Relaxed structures: BeZnSe2

In BeZnSe2, every Be atom was replaced by Cd or Hg. Each began in the structure of BeZnSe2, and the atoms and the lattice relaxed within its symmetry.

BeZnSe2 (Pmc21), relaxed in LDA (GPAW):
{"group": "Pmc2_1", "cell": {"a": 3.74, "b": 6.522, "c": 6.188}, "sites": [["Be", "2b", 0.5, 0.3387, 0.5036], ["Se", "2a", 0, 0.1819, 0.6123], ["Se", "2b", 0.5, 0.3517, 0.1453], ["Zn", "2a", 0, 0.1707, 0.9999]]}

BeZnSe2 (Pmc21), relaxed in r2SCAN+SOC (our DFT code):
{"group": "Pmc2_1", "cell": {"a": 3.802, "b": 6.64, "c": 6.29}, "sites": [["Be", "2b", 0.5, 0.3395, 0.5035], ["Se", "2a", 0, 0.1823, 0.6117], ["Se", "2b", 0.5, 0.3524, 0.1458], ["Zn", "2a", 0, 0.1709, 0.0001]]}

BeZnSe2 (Pmc21), relaxed in MS1 (VASP):
{"group": "Pmc2_1", "cell": {"a": 3.812, "b": 6.663, "c": 6.29}, "sites": [["Be", "2b", 0.5, 0.3407, 0.502], ["Se", "2a", 0, 0.1848, 0.6116], ["Se", "2b", 0.5, 0.3521, 0.1447], ["Zn", "2a", 0, 0.1678, 0.0029]]}

CdZnSe2 (Pmc21), relaxed in LDA (GPAW):
{"group": "Pmc2_1", "cell": {"a": 4.055, "b": 7.096, "c": 6.698}, "sites": [["Cd", "2b", 0.5, 0.3293, 0.4998], ["Se", "2a", 0, 0.1495, 0.6444], ["Se", "2b", 0.5, 0.3205, 0.1125], ["Zn", "2a", 0, 0.1624, 0.0044]]}

CdZnSe2 (Pmc21), relaxed in MS1 (VASP):
{"group": "Pmc2_1", "cell": {"a": 4.154, "b": 7.262, "c": 6.859}, "sites": [["Cd", "2b", 0.5, 0.3287, 0.5017], ["Se", "2a", 0, 0.1479, 0.6436], ["Se", "2b", 0.5, 0.3209, 0.1135], ["Zn", "2a", 0, 0.1648, 0.0023]]}

HgZnSe2 (Pmc21), relaxed in LDA (GPAW):
{"group": "Pmc2_1", "cell": {"a": 4.069, "b": 7.135, "c": 6.754}, "sites": [["Hg", "2b", 0.5, 0.3277, 0.4971], ["Se", "2a", 0, 0.146, 0.6487], ["Se", "2b", 0.5, 0.3196, 0.1096], ["Zn", "2a", 0, 0.1622, 0.0058]]}

HgZnSe2 (Pmc21), relaxed in r2SCAN+SOC (our DFT code):
{"group": "Pmc2_1", "cell": {"a": 4.144, "b": 7.247, "c": 6.863}, "sites": [["Hg", "2b", 0.5, 0.3271, 0.4968], ["Se", "2a", 0, 0.1473, 0.6477], ["Se", "2b", 0.5, 0.3207, 0.1106], ["Zn", "2a", 0, 0.1626, 0.006]]}
